Relaxed structures: Nb2WCrC2

Films of Nb2WCrC2 with (110) faces were cut to different thicknesses. Each has the bulk's composition, and bare surfaces. The in-plane lattice was held at the bulk's, and all atoms relaxed.

The (110) surface of Nb2WCrC2 (P4mm), 4.4 Å film, relaxed in r2SCAN:
12
Lattice="7.3919 0 0 0 4.4663 0 0 0 15.2167" pbc="T T F"
C 1.055 2.233 6.348
C 6.296 0 6.385
Nb 1.028 0 6.584
Cr 4.365 0 6.613
W 3.124 2.233 6.634
Nb 6.308 2.233 6.587
W 3.124 0 8.583
Nb 6.308 0 8.63
Nb 1.028 2.233 8.633
Cr 4.365 2.233 8.604
C 6.296 2.233 8.832
C 1.055 0 8.869

The (110) surface of Nb2WCrC2 (P4mm), 4.4 Å film, relaxed in PBEsol:
12
Lattice="7.3654 0 0 0 4.4335 0 0 0 15.2167" pbc="T T F"
C 6.272 0 6.394
C 1.05 2.217 6.357
Nb 1.029 0 6.596
Cr 4.347 0 6.616
W 3.114 2.217 6.628
Nb 6.284 2.217 6.596
W 3.114 0 8.589
Nb 6.284 0 8.62
Nb 1.029 2.217 8.621
Cr 4.347 2.217 8.6
C 6.272 2.217 8.823
C 1.05 0 8.859

The (110) surface of Nb2WCrC2 (P4mm), 6.7 Å film, relaxed in r2SCAN:
18
Lattice="7.3919 0 0 0 4.4663 0 0 0 17.4334" pbc="T T F"
C 1.078 2.233 6.346
C 6.283 0 6.388
Nb 1.01 0 6.603
Cr 4.373 0 6.612
W 3.131 2.233 6.598
Nb 6.323 2.233 6.613
C 1.033 0 8.717
W 3.17 0 8.717
Nb 6.207 0 8.717
Nb 1.149 2.233 8.717
Cr 4.284 2.233 8.717
C 6.29 2.233 8.717
Nb 1.01 0 10.83
Cr 4.373 0 10.822
W 3.131 2.233 10.835
Nb 6.323 2.233 10.821
C 6.283 0 11.046
C 1.078 2.233 11.088

The (110) surface of Nb2WCrC2 (P4mm), 6.7 Å film, relaxed in PBEsol:
18
Lattice="7.3654 0 0 0 4.4335 0 0 0 17.4334" pbc="T T F"
C 6.258 0 6.408
C 1.075 2.217 6.37
Nb 1.011 0 6.619
Cr 4.351 0 6.616
W 3.128 2.217 6.601
Nb 6.297 2.217 6.625
C 1.022 0 8.717
W 3.152 0 8.717
Nb 6.192 0 8.717
Nb 1.135 2.217 8.717
Cr 4.277 2.217 8.717
C 6.272 2.217 8.717
Nb 1.011 0 10.814
Cr 4.351 0 10.818
W 3.128 2.217 10.833
Nb 6.297 2.217 10.808
C 6.258 0 11.025
C 1.075 2.217 11.063

The (110) surface of Nb2WCrC2 (P4mm), 8.9 Å film, relaxed in r2SCAN:
24
Lattice="7.3919 0 0 0 4.4663 0 0 0 19.6501" pbc="T T F"
C 1.083 2.233 6.329
C 6.284 0 6.375
Nb 1.016 0 6.57
Cr 4.382 0 6.631
W 3.129 2.233 6.623
Nb 6.317 2.233 6.588
C 1.032 0 8.677
W 3.143 0 8.714
Nb 6.248 0 8.748
Nb 1.104 2.233 8.742
Cr 4.32 2.233 8.731
C 6.295 2.233 8.685
Nb 1.104 0 10.908
Cr 4.32 0 10.919
W 3.143 2.233 10.936
Nb 6.248 2.233 10.902
C 6.295 0 10.965
C 1.032 2.233 10.974
W 3.129 0 13.027
Cr 4.382 2.233 13.019
Nb 6.317 0 13.063
Nb 1.016 2.233 13.08
C 1.083 0 13.321
C 6.284 2.233 13.275

The (110) surface of Nb2WCrC2 (P4mm), 8.9 Å film, relaxed in PBEsol:
24
Lattice="7.3654 0 0 0 4.4335 0 0 0 19.6501" pbc="T T F"
C 6.262 0 6.395
C 1.082 2.217 6.354
Nb 1.016 0 6.596
Cr 4.367 0 6.646
W 3.124 2.217 6.635
Nb 6.296 2.217 6.607
C 1.026 0 8.696
W 3.127 0 8.721
Nb 6.232 0 8.744
Nb 1.087 2.217 8.744
Cr 4.307 2.217 8.737
C 6.267 2.217 8.701
Nb 1.087 0 10.906
Cr 4.307 0 10.913
C 6.267 0 10.949
W 3.127 2.217 10.929
Nb 6.232 2.217 10.906
C 1.026 2.217 10.954
W 3.124 0 13.015
Nb 6.296 0 13.043
Cr 4.367 2.217 13.004
Nb 1.016 2.217 13.054
C 1.082 0 13.296
C 6.262 2.217 13.255

The (110) surface of Nb2WCrC2 (P4mm), 11.1 Å film, relaxed in r2SCAN:
30
Lattice="7.3919 0 0 0 4.4663 0 0 0 21.8669" pbc="T T F"
C 1.087 2.233 6.307
C 6.276 0 6.369
Nb 1.015 0 6.56
Cr 4.371 0 6.625
W 3.131 2.233 6.618
Nb 6.317 2.233 6.578
C 1.036 0 8.684
W 3.149 0 8.71
Nb 6.257 0 8.724
Nb 1.1 2.233 8.711
Cr 4.321 2.233 8.731
C 6.3 2.233 8.685
Nb 1.069 0 10.933
Cr 4.333 0 10.933
C 6.283 0 10.933
C 1.052 2.233 10.933
W 3.14 2.233 10.933
Nb 6.283 2.233 10.933
Nb 6.257 0 13.143
Cr 4.321 2.233 13.136
C 1.036 0 13.183
W 3.149 0 13.157
Nb 1.1 2.233 13.156
C 6.3 2.233 13.181
Cr 4.371 0 15.242
W 3.131 2.233 15.249
Nb 1.015 0 15.307
Nb 6.317 2.233 15.288
C 6.276 0 15.498
C 1.087 2.233 15.56

The (110) surface of Nb2WCrC2 (P4mm), 11.1 Å film, relaxed in PBEsol:
30
Lattice="7.3654 0 0 0 4.4335 0 0 0 21.8669" pbc="T T F"
C 1.086 2.217 6.344
C 6.254 0 6.398
Nb 1.016 0 6.595
Cr 4.356 0 6.646
W 3.128 2.217 6.637
Nb 6.292 2.217 6.608
C 1.031 0 8.706
W 3.134 0 8.729
Nb 6.239 0 8.736
Nb 1.085 2.217 8.722
Cr 4.308 2.217 8.744
C 6.273 2.217 8.705
Nb 1.063 0 10.933
Cr 4.318 0 10.933
C 6.257 0 10.933
C 1.048 2.217 10.933
W 3.129 2.217 10.933
Nb 6.259 2.217 10.933
W 3.134 0 13.138
Nb 6.239 0 13.131
Nb 1.085 2.217 13.145
Cr 4.308 2.217 13.123
C 1.031 0 13.161
C 6.273 2.217 13.161
Cr 4.356 0 15.221
W 3.128 2.217 15.23
Nb 1.016 0 15.272
Nb 6.292 2.217 15.258
C 6.254 0 15.469
C 1.086 2.217 15.523
